Relaxed structures: Ti3AlC

In Ti3AlC, every C atom was replaced by B or Ge. Each began in the structure of Ti3AlC, and the atoms and the lattice relaxed within its symmetry.

Ti3AlB (Pm-3m), held on the lattice of Ti3AlC, relaxed in r2SCAN:
{"group": "Pm-3m", "cell": {"a": 4.167}, "sites": [["Al", "1a", 0, 0, 0], ["B", "1b", 0.5, 0.5, 0.5], ["Ti", "3c", 0, 0.5, 0.5]]}
